Crystal record: Hf5Cr (Cmmm)

Hf5Cr was modelled from Ti5Cr (Cmmm) by replacing Ti by Hf.

Our DFT code relaxed the cell in r2SCAN, with our DFT code's soft PAW datasets, plane waves to 500 eV, Gaussian smearing of 0.1 eV. A copy was also relaxed with the hybrid HSE06 (our DFT code), PBEsol (our DFT code) and the machine-learned potential PET-OMat-S.

Computing times, on virtual CPUs of a shared AMD EPYC server
Method | k-points | One run
r2SCAN (our DFT code) | 9×9×13 | 2.8 min on 1 CPU
r2SCAN (VASP) | 9×9×13 | not given
PBEsol (our DFT code) | 9×9×13 | 71 s on 1 CPU
r2SCAN (our DFT code, second run) | 9×9×13 | 1.7 min on 1 CPU
HSE12s (our DFT code) | 7×7×11 | 3.7 min on 12 CPUs
HSE06 (our DFT code) | 7×7×11 | 60 s on 12 CPUs
PET-OMat-S | n/a | under 1 s on 1 CPU
PBEsol+DMFT (w2dynamics) | 10×8×8 | not given
One run is the wall time to compute the 6-atom cell from scratch, at fixed geometry with those k-points, plus any analysis of its bands, orbitals and charges, which differs between methods. DMFT's k-points and times are for primitive cells, which can have fewer atoms, and one run covers its bands and all the iterations of its loop.

The properties listed below are for a state with no moment on Cr. HSE06 tends to make a metal's bands too wide and its moments too large, so a GGA is often nearer to measurement. The density of states is a broadened average over interpolated bands, and can be 20% or more from the value at the Fermi level itself.

data_Hf5Cr
_symmetry_space_group_name_H-M 'Cmmm'
_symmetry_Int_Tables_number 65
_cell_length_a 4.898
_cell_length_b 15.14
_cell_length_c 3.302
_cell_angle_alpha 90
_cell_angle_beta 90
_cell_angle_gamma 90
loop_
_atom_site_label
_atom_site_fract_x
_atom_site_fract_y
_atom_site_fract_z
Hf1 0 0 0
Hf2 0 0.3664 0
Hf3 0 0.183 0.5
Cr1 0 0.5 0.5

Formation energy (eV/atom): r2SCAN gives 0.146, HSE06 gives 0.260, PBEsol gives 0.099, PET-OMat-S gives 0.099
Volume per atom (Å³): r2SCAN gives 20.40, HSE06 gives 20.80, PBEsol gives 19.73, PET-OMat-S gives 20.51
Bulk modulus (GPa): PBEsol gives 121, PET-OMat-S gives 103
Density of states at E_F (states/eV per atom): r2SCAN gives 1.09, HSE06 gives 0.81, PBEsol gives 1.17
Shear modulus (GPa): PBEsol gives 53, PET-OMat-S gives 45
Debye temperature from elasticity (K): PBEsol gives 245, PET-OMat-S gives 229

It has no band gap in r2SCAN, and the states at the Fermi level are mainly Hf d and Cr d. It has none in HSE12s or HSE06 either. Dynamical mean-field theory (PBEsol+DMFT in w2dynamics; U = 4.5 eV and J = 0.7 eV on Cr d) describes the paramagnet at 600 K. Such results depend on U and J. The paramagnet is a Fermi liquid. It has a mass enhancement of 1.3 and unscreened d moments of up to 0.9 μB.

At 0 K, r2SCAN finds it unstable, with imaginary vibration at the zone centre (down to 82i cm⁻¹), though the hybrid HSE12s in our DFT code finds no imaginary vibration at the zone centre. In r2SCAN it is unstable against its elements.